Relaxed structures: Al2O3

The amount of Ge in Al2O3 was varied, by putting it in place of one Al atom (4-fold site) in cells of 30, 20 and 10 atoms. In each cell the atoms and the lattice relaxed.

Ge substituting for Al (4-fold site) in Al2O3 (C2/m), 8.33% Ge, spin-polarized, relaxed in PBE:
30
Lattice="1.4174 2.9456 -5.6087 4.5813 1.4723 5.5371 6.0017 -4.4221 -0.0725" pbc="T T T"
O 6.974 0 -4.229
Al 2.897 1.469 -3.859
O 4.735 1.471 -3.295
O 8.677 -1.505 -2.518
O 2.714 -0.006 -2.465
Al 4.604 -0.038 -1.904
Al 4.564 2.987 -1.832
O 6.432 -2.955 -1.503
O 6.459 -0.018 -1.532
Al 7.394 -1.489 -1.213
Al 1.409 0.008 -1.163
Al 7.365 1.479 -1.228
O 4.331 1.458 -0.842
O 4.259 -1.462 -0.678
O 10.204 -0.016 -0.669
O 7.752 -1.489 0.542
O 7.755 1.467 0.513
O 1.76 0.019 0.598
Al 10.618 -0.01 1.046
Ge 4.511 1.47 1.021
Al 4.618 -1.473 1.06
O 5.602 -0.01 1.353
O 5.606 2.947 1.373
Al 7.408 -2.947 1.716
Al 7.461 0.001 1.69
O 9.312 -0.007 2.314
O 9.192 -2.93 2.502
O 7.252 -1.441 3.105
Al 9.117 -1.489 3.777
O 5.023 0.023 4.085

Ge substituting for Al (4-fold site) in Al2O3 (C2/m), 12.5% Ge, spin-polarized, relaxed in PBE:
20
Lattice="-0.006 -5.8987 0.0019 -6.0133 1.4686 0.0999 1.4453 -2.9461 -5.6627" pbc="T T T"
O -2.814 -7.359 -4.956
O -2.828 -4.441 -4.963
Ge -0.046 -5.875 -4.552
Al 0.028 -2.946 -4.486
O 1.01 -7.376 -4.202
O 1.046 -4.395 -4.212
Al -3.148 -5.897 -3.771
Al -3.102 -2.953 -3.788
O -1.263 -2.954 -3.218
O -1.368 -5.908 -2.998
O -3.314 -4.411 -2.379
O -3.322 -1.496 -2.375
Al -1.424 -4.463 -1.773
Al -1.423 -1.446 -1.772
O -5.561 -2.969 -1.364
O -5.548 0.003 -1.362
Al -4.598 -4.429 -1.062
Al -4.621 -1.488 -1.067
O -1.674 -2.955 -0.753
O -1.771 -0.003 -0.555

Ge substituting for Al (4-fold site) in Al2O3 (C2/m), 25% Ge, relaxed in PBE:
10
Lattice="0 2.9373 0 1.5197 0 -5.777 -6.1109 -1.4686 0.1542" pbc="T T T"
O -2.825 1.469 -5.013
Ge -0.034 0 -4.633
O 1.116 1.469 -4.293
Al -3.141 0 -3.8
O -1.339 0 -3.082
O -3.358 1.469 -2.385
Al -1.404 1.469 -1.819
O -5.612 0 -1.343
Al -4.653 1.469 -1.04
O -1.706 0 -0.707
